Relaxed structures: AlB3N4

In AlB3N4, a fraction x of the Al atoms was replaced by In. Every composition used one cell of 16 atoms with 2 of these sites, and the atoms and the lattice relaxed.

InB3N4 (Pm), relaxed in PBEsol (Quantum ESPRESSO):
{"group": "Pm", "cell": {"a": 4.552, "b": 2.65, "c": 5.76, "beta": 96.5}, "sites": [["B", "1a", 0.969, 0, 0.9912], ["B", "1b", 0.0406, 0.5, 0.5647], ["B", "1b", 0.4593, 0.5, 0.9135], ["In", "1a", 0.4743, 0, 0.3913], ["N", "1a", 0.3113, 0, 0.0202], ["N", "1a", 0.9179, 0, 0.4945], ["N", "1b", 0.3517, 0.5, 0.6553], ["N", "1b", 0.8111, 0.5, 0.9747]]}
